Relaxed structures: Ti2Ir3Pt3

One point defect at a time was put into Ti2Ir3Pt3: Ti vacancy; Ir-on-Pt antisite (next to 6 Ir, 2 Pt and 4 Ti). The perfect cell has 32 atoms. Its lattice was held, and the atoms relaxed.

Ti2Ir3Pt3 (Pmmm), relaxed in r2SCAN:
{"group": "Pmmm", "cell": {"a": 3.877, "b": 3.925, "c": 7.668}, "sites": [["Ir", "1b", 0.5, 0, 0], ["Ir", "1d", 0.5, 0, 0.5], ["Ir", "1e", 0, 0.5, 0], ["Pt", "1g", 0, 0.5, 0.5], ["Pt", "2t", 0.5, 0.5, 0.2483], ["Ti", "2q", 0, 0, 0.2453]]}

Ti2Ir3Pt3 (Pmmm), relaxed in PBEsol:
{"group": "Pmmm", "cell": {"a": 3.858, "b": 3.903, "c": 7.636}, "sites": [["Ir", "1b", 0.5, 0, 0], ["Ir", "1d", 0.5, 0, 0.5], ["Ir", "1e", 0, 0.5, 0], ["Pt", "1g", 0, 0.5, 0.5], ["Pt", "2t", 0.5, 0.5, 0.2484], ["Ti", "2q", 0, 0, 0.2456]]}

A neutral Ti vacancy in Ti2Ir3Pt3 (Pmmm), 32-atom cell, relaxed in r2SCAN:
{"group": "Fmm2", "cell": {"a": 7.851, "b": 15.508, "c": 15.337}, "sites": [["Ir", "8b", 0.25, 0.25, 0.4993], ["Ir", "8c", 0, 0.1247, 0.0003], ["Ir", "8c", 0, 0.1249, 0.2502], ["Ir", "8c", 0, 0.1253, 0.7502], ["Ir", "8c", 0, 0.1254, 0.4999], ["Ir", "8d", 0.2494, 0, 0], ["Pt", "8b", 0.25, 0.25, 0.2502], ["Pt", "8d", 0.2471, 0, 0.7508], ["Pt", "16e", 0.2474, 0.124, 0.8758], ["Pt", "16e", 0.2499, 0.1249, 0.6243], ["Ti", "4a", 0, 0, 0.1245], ["Ti", "4a", 0, 0, 0.3767], ["Ti", "4a", 0, 0, 0.6193], ["Ti", "8c", 0, 0.2489, 0.3768], ["Ti", "8c", 0, 0.2497, 0.123]]}

A neutral Ti vacancy in Ti2Ir3Pt3 (Pmmm), 32-atom cell, relaxed in PBEsol:
{"group": "Fmm2", "cell": {"a": 7.806, "b": 15.431, "c": 15.272}, "sites": [["Ir", "8b", 0.25, 0.25, 0.4994], ["Ir", "8c", 0, 0.1247, 0.0002], ["Ir", "8c", 0, 0.1248, 0.2502], ["Ir", "8c", 0, 0.1252, 0.7503], ["Ir", "8c", 0, 0.1253, 0.4999], ["Ir", "8d", 0.2492, 0, 0.9998], ["Pt", "8b", 0.25, 0.25, 0.2502], ["Pt", "8d", 0.2473, 0, 0.7508], ["Pt", "16e", 0.2476, 0.1241, 0.8757], ["Pt", "16e", 0.2499, 0.1249, 0.6243], ["Ti", "4a", 0, 0, 0.1246], ["Ti", "4a", 0, 0, 0.3767], ["Ti", "4a", 0, 0, 0.6198], ["Ti", "8c", 0, 0.2489, 0.3767], ["Ti", "8c", 0, 0.2498, 0.1231]]}

A neutral Ir-on-Pt antisite (next to 6 Ir, 2 Pt and 4 Ti) in Ti2Ir3Pt3 (Pmmm), 32-atom cell, relaxed in r2SCAN:
{"group": "Fmm2", "cell": {"a": 7.851, "b": 15.508, "c": 15.337}, "sites": [["Ir", "4a", 0, 0, 0.5008], ["Ir", "8b", 0.25, 0.25, 0.1252], ["Ir", "8b", 0.25, 0.25, 0.3748], ["Ir", "8c", 0, 0.1247, 0.6242], ["Ir", "8c", 0, 0.1248, 0.1251], ["Ir", "8d", 0.2496, 0, 0.3758], ["Ir", "8d", 0.2499, 0, 0.6246], ["Pt", "4a", 0, 0, 0.0008], ["Pt", "4a", 0, 0, 0.2493], ["Pt", "4a", 0, 0, 0.7492], ["Pt", "8c", 0, 0.1248, 0.3756], ["Pt", "8c", 0, 0.1248, 0.8751], ["Pt", "8c", 0, 0.2497, 0.0008], ["Pt", "8c", 0, 0.2499, 0.2492], ["Ti", "16e", 0.2468, 0.1236, 0.5023], ["Ti", "16e", 0.25, 0.1252, 0.2475]]}

A neutral Ir-on-Pt antisite (next to 6 Ir, 2 Pt and 4 Ti) in Ti2Ir3Pt3 (Pmmm), 32-atom cell, relaxed in PBEsol:
{"group": "Fmm2", "cell": {"a": 7.806, "b": 15.431, "c": 15.272}, "sites": [["Ir", "4a", 0, 0, 0.5008], ["Ir", "8b", 0.25, 0.25, 0.1252], ["Ir", "8b", 0.25, 0.25, 0.3748], ["Ir", "8c", 0, 0.1247, 0.6243], ["Ir", "8c", 0, 0.1248, 0.1251], ["Ir", "8d", 0.2496, 0, 0.3757], ["Ir", "8d", 0.2499, 0, 0.6246], ["Pt", "4a", 0, 0, 0.0008], ["Pt", "4a", 0, 0, 0.2493], ["Pt", "4a", 0, 0, 0.7492], ["Pt", "8c", 0, 0.1248, 0.3755], ["Pt", "8c", 0, 0.1248, 0.875], ["Pt", "8c", 0, 0.2498, 0.0007], ["Pt", "8c", 0, 0.2499, 0.2492], ["Ti", "16e", 0.247, 0.1237, 0.5022], ["Ti", "16e", 0.25, 0.1252, 0.2477]]}
